Relaxed structures: UAl3

One point defect at a time was put into UAl3: Al vacancy; U interstitial; H interstitial. The perfect cell has 32 atoms. In each cell the atoms and the lattice relaxed.

A neutral Al vacancy in UAl3 (Pm-3m), 32-atom cell, spin-polarized, relaxed in PBEsol:
{"group": "P4/mmm", "cell": {"a": 8.383, "c": 8.539}, "sites": [["Al", "1b", 0, 0, 0.5], ["Al", "1c", 0.5, 0.5, 0], ["Al", "1d", 0.5, 0.5, 0.5], ["Al", "2e", 0, 0.5, 0.5], ["Al", "2f", 0, 0.5, 0], ["Al", "8s", 0, 0.2506, 0.2544], ["Al", "8t", 0.2503, 0.5, 0.2484], ["U", "4j", 0.2458, 0.2458, 0], ["U", "4k", 0.251, 0.251, 0.5]]}

A neutral U interstitial in UAl3 (Pm-3m), 32-atom cell, spin-polarized, relaxed in PBEsol:
33
Lattice="-8.4212 0.0004 0 -0.0004 8.4231 0 0 -0.0001 -8.6298" pbc="T T T"
Al -6.316 2.043 -7.614
Al -2.106 4.218 -6.682
Al -4.153 6.266 -6.669
Al -0.059 6.266 -6.669
Al -6.316 8.005 -6.678
Al -2.106 8.322 -6.655
Al -3.894 2.06 -6.639
Al -0.316 2.06 -6.639
Al -6.316 4.44 -6.618
U -8.286 0.042 -4.511
U -4.345 0.041 -4.511
U -6.315 1.781 -4.512
Al -2.105 2.038 -4.511
U -8.401 4.112 -4.511
U -4.232 4.111 -4.511
Al -6.316 6.218 -4.511
Al -2.106 6.285 -4.511
Al -3.894 2.06 -2.383
Al -0.316 2.06 -2.383
Al -6.316 4.44 -2.404
Al -4.153 6.266 -2.353
Al -0.059 6.266 -2.353
Al -2.106 8.322 -2.367
Al -2.106 4.219 -2.34
Al -6.316 8.005 -2.344
Al -6.316 2.043 -1.409
U -8.354 0.017 -0.196
U -4.277 0.017 -0.196
Al -2.105 2.055 -0.196
U -8.351 4.088 -0.196
U -4.282 4.088 -0.196
Al -6.316 6.251 -0.196
Al -2.106 6.27 -0.196

A neutral H interstitial in UAl3 (Pm-3m), 32-atom cell, spin-polarized, relaxed in PBEsol:
{"group": "P4/mmm", "cell": {"a": 8.455, "c": 8.452}, "sites": [["Al", "4l", 0, 0.2483, 0], ["Al", "4m", 0, 0.2575, 0.5], ["Al", "4n", 0.2503, 0.5, 0], ["Al", "4o", 0.2504, 0.5, 0.5], ["Al", "8r", 0.2501, 0.2501, 0.2499], ["H", "1b", 0, 0, 0.5], ["U", "2g", 0, 0, 0.2532], ["U", "2h", 0.5, 0.5, 0.25], ["U", "4i", 0, 0.5, 0.2487]]}
